NiAu3In2 (P-3m1)

This crystal was modelled from NiCu3In2 (P-3m1; itself made from Cu2In by substitution) by replacing Cu by Au.

Method
Our DFT code relaxed the cell in r2SCAN, with our DFT code's soft PAW datasets, plane waves to 500 eV, Gaussian smearing of 0.1 eV. A copy was also relaxed with the hybrid HSE06 (our DFT code), PBEsol (our DFT code) and the machine-learned potential PET-OMat-S.

Computing times, on virtual CPUs of a shared AMD EPYC server
Method | k-points | One run
r2SCAN (our DFT code) | 10×10×7 | 59 s on 1 CPU
r2SCAN (VASP) | 10×10×7 | not given
PBEsol (our DFT code) | 10×10×7 | 40 s on 1 CPU
r2SCAN (our DFT code, second run) | 10×10×7 | 25 s on 1 CPU
SCAN+rVV10 (VASP) | 10×10×7 | not given
HISS (our DFT code) | 8×8×6 | 47 s on 6 CPUs
HSE06 (our DFT code) | 8×8×6 | 43 s on 6 CPUs
PET-OMat-S | n/a | under 1 s on 1 CPU
One run is the wall time to compute the 6-atom cell from scratch, at fixed geometry with those k-points, plus any analysis of its bands, orbitals and charges, which differs between methods.

A machine-learned potential finds that this structure, once disturbed, distorts and gains at least 59 meV per atom. The properties listed below are for a state with no moment on Ni. HSE06 tends to make a metal's bands too wide and its moments too large, so a GGA is often nearer to measurement. The density of states is a broadened average over interpolated bands, and can be 20% or more from the value at the Fermi level itself.

Structure
The crystal is trigonal (P-3m1). Its primitive cell in POSCAR format:
NiAu3In2
1.0
2.3007 0 3.9849
-4.6014 0 0
0 -5.7747 0
Ni Au In
1 3 2
Direct
0 0 0.5
0 0 0
0.6667 0.3333 0.2122
0.3333 0.6667 0.7878
0.6667 0.3333 0.6945
0.3333 0.6667 0.3055

Properties
Property | Method and value
Formation energy (eV/atom) | r2SCAN gives −0.065, HSE06 gives −0.097, PBEsol gives −0.070, PET-OMat-S gives −0.065
Volume per atom (Å³) | r2SCAN gives 17.65, HSE06 gives 17.61, PBEsol gives 17.23, PET-OMat-S gives 18.13
Bulk modulus (GPa) | HSE06 gives 122
Density of states at E_F (states/eV per atom) | r2SCAN gives 0.32, HSE06 gives 0.26, PBEsol gives 0.33
Highest phonon at Γ (cm⁻¹) | r2SCAN gives 164, HSE06 gives 157, PBEsol gives 164, PET-OMat-S gives 152

It has no band gap in r2SCAN. It has none in HISS or HSE06 either.

Stability
At 0 K, r2SCAN finds it unstable, with imaginary vibration at the zone centre (down to 32i cm⁻¹), though local-orbital LDA in the program SIESTA finds no imaginary vibration at the zone centre.